Relaxed structures: Al6As2PSb3

Shear strain was applied to Al6As2PSb3 between [100] and [010]. The strain is the decrease of the right angle between them, in hundredths of a radian. Indices refer to the conventional cell of the ordered crystal (Cm). On the hexagonal axes of the simpler crystal in which P and As aren't told apart, [010] is of the type <11-20> and [100] is of the type <10-10>. Only the atoms relaxed in the strained cells.

Al6As2PSb3 (Cm), +0.75% shear strain between [100] and [010], relaxed in PBEsol (VASP):
12
Lattice="7.2048 0.027 0 -3.579 6.2267 0 -2.3989 -0.009 6.8203" pbc="T T T"
Sb -1.188 2.097 0.875
Sb 2.408 4.172 0.875
Sb -1.173 6.22 0.875
Al -1.217 2.132 3.534
Al 2.472 4.168 3.538
Al -1.203 6.176 3.534
As 4.805 0.026 4.25
As 1.212 2.081 4.25
P -2.386 4.153 4.253
Al -2.382 4.148 6.638
Al 4.805 0.018 6.708
Al 1.211 2.078 6.708

Al6As2PSb3 (Cm), +1.5% shear strain between [100] and [010], relaxed in PBEsol (VASP):
12
Lattice="7.2048 0.054 0 -3.5556 6.2132 0 -2.3989 -0.018 6.8203" pbc="T T T"
Sb -1.181 2.096 0.875
Sb 2.424 4.184 0.875
Sb -1.15 6.219 0.875
Al -1.209 2.125 3.534
Al 2.488 4.175 3.538
Al -1.179 6.169 3.534
As 4.805 0.047 4.25
As 1.22 2.088 4.25
P -2.37 4.146 4.253
Al -2.366 4.135 6.638
Al 1.219 2.079 6.708
Al 1.249 6.245 6.708

Al6As2PSb3 (Cm), +2.25% shear strain between [100] and [010], relaxed in PBEsol (VASP):
12
Lattice="7.2048 0.0811 0 -3.5322 6.1997 0 -2.3989 -0.027 6.8203" pbc="T T T"
Sb -1.173 2.094 0.875
Sb 2.439 4.196 0.875
Sb -1.127 6.217 0.875
Al -1.201 2.118 3.534
Al 2.504 4.183 3.538
Al -1.156 6.162 3.534
As 4.805 0.067 4.25
As 1.228 2.095 4.25
P -2.355 4.139 4.253
Al -2.351 4.123 6.638
Al 1.227 2.08 6.708
Al 1.272 6.246 6.708
